Ni6SiGe (Fm-3m)

Ni6SiGe was built from Ni3Si (Pm-3m) by making a 1 + 1 superlattice of Si and Ge (111) planes.

Method
Structure relaxed by r2SCAN in the program VASP. Also run on that structure: RPA@r2SCAN (VASP). Relaxed separately: PBEsol (GPAW) and the machine-learned potential MACE-MPA-0.

Computing times, on virtual CPUs of a shared Intel Xeon server
Method | k-points | One run
r2SCAN (VASP) | 10×10×10 | not given
r2SCAN (GPAW) | 10×10×10 | 4.1 min on 8 CPUs
PBEsol (GPAW) | 10×10×10 | 1.9 min on 8 CPUs
SCAN+rVV10 (VASP) | 10×10×10 | not given
LAK (VASP) | 10×10×10 | not given
RPA@r2SCAN (VASP) | n/a | not given
MACE-MPA-0 | n/a | under 1 s on 1 CPU
One run is the wall time to compute the 8-atom cell from scratch, at fixed geometry with those k-points, plus any analysis of its bands, orbitals and charges, which differs between methods. The RPA's time for a cell covers about twenty starts of its program, on the primitive cell and several k-meshes, which count as one run.

The properties listed below are for a state with no moment on Ni. The RPA's numerical error is about 5 meV per atom in a crystal with a clear gap and 15 in one without, or at times three times that, so it doesn't resolve smaller differences. Its formation energies count from magnetic elements whose own energies can be 0.1 to 0.2 eV per atom off. The density of states is a broadened average over interpolated bands, and can be 20% or more from the value at the Fermi level itself.

Properties
Property | Method and value
Formation energy (eV/atom) | r2SCAN gives −0.346, PBEsol gives −0.428, RPA@r2SCAN gives −0.298, MACE-MPA-0 gives −0.355
Volume per atom (Å³) | r2SCAN gives 10.72, PBEsol gives 10.70, MACE-MPA-0 gives 11.11
Bulk modulus (GPa) | MACE-MPA-0 gives 198
Density of states within 0.4 eV of E_F (states/eV per atom) | r2SCAN gives 0.63, PBEsol gives 0.65

It has no band gap in r2SCAN, and the states at the Fermi level are mainly Ni d.

Stability
At 0 K, MACE-MPA-0 finds no imaginary vibration in a supercell of 64 atoms.

Structure
Cubic, Fm-3m (No. 225), with a = 7.001 Å
Ge 4a (0, 0, 0)
Si 4b (0, 0, 1/2)
Ni 24d (0, 1/4, 1/4)